Relaxed structures: TaNb2VO10

In TaNb2VO10, every V atom was replaced by P, As or Bi. Each began in the structure of TaNb2VO10, and the atoms and the lattice relaxed within its symmetry.

TaNb2AsO10 (P-4), held on the lattice of TaNb2VO10, relaxed in PBEsol (VASP):
{"group": "P-4", "cell": {"a": 6.859, "c": 4.048}, "sites": [["As", "1d", 0.5, 0.5, 0.5], ["Nb", "2g", 0, 0.5, 0.7993], ["O", "2g", 0, 0.5, 0.2407], ["O", "4h", 0.0345, 0.7819, 0.757], ["O", "4h", 0.2919, 0.4701, 0.7307], ["Ta", "1b", 0, 0, 0.5]]}
